Relaxed structures: PuGe

Biaxial strain was applied to PuGe in the (100) plane. Positive strain is tensile. The atoms and the rest of the lattice relaxed, so that the only stress is the imposed one.

PuGe (Pnma), +0.5% biaxial strain in the (100) plane, spin-polarized, relaxed in PBEsol:
{"group": "Pnma", "cell": {"a": 8.409, "b": 4.002, "c": 5.275}, "sites": [["Ge", "4c", 0.0219, 0.25, 0.6578], ["Pu", "4c", 0.2053, 0.25, 0.1335]]}

PuGe (Pnma), +1% biaxial strain in the (100) plane, spin-polarized, relaxed in PBEsol:
{"group": "Pnma", "cell": {"a": 8.367, "b": 4.022, "c": 5.301}, "sites": [["Ge", "4c", 0.0223, 0.25, 0.6566], ["Pu", "4c", 0.2044, 0.25, 0.1331]]}

PuGe (Pnma), +1.5% biaxial strain in the (100) plane, spin-polarized, relaxed in PBEsol:
{"group": "Pnma", "cell": {"a": 8.324, "b": 4.041, "c": 5.328}, "sites": [["Ge", "4c", 0.0227, 0.25, 0.6554], ["Pu", "4c", 0.2035, 0.25, 0.1327]]}

PuGe (Pnma), +1.5% biaxial strain in the (100) plane, other dimensions held, spin-polarized, relaxed in PBEsol:
{"group": "Pnma", "cell": {"a": 8.451, "b": 4.041, "c": 5.328}, "sites": [["Ge", "4c", 0.0221, 0.25, 0.656], ["Pu", "4c", 0.2046, 0.25, 0.1326]]}
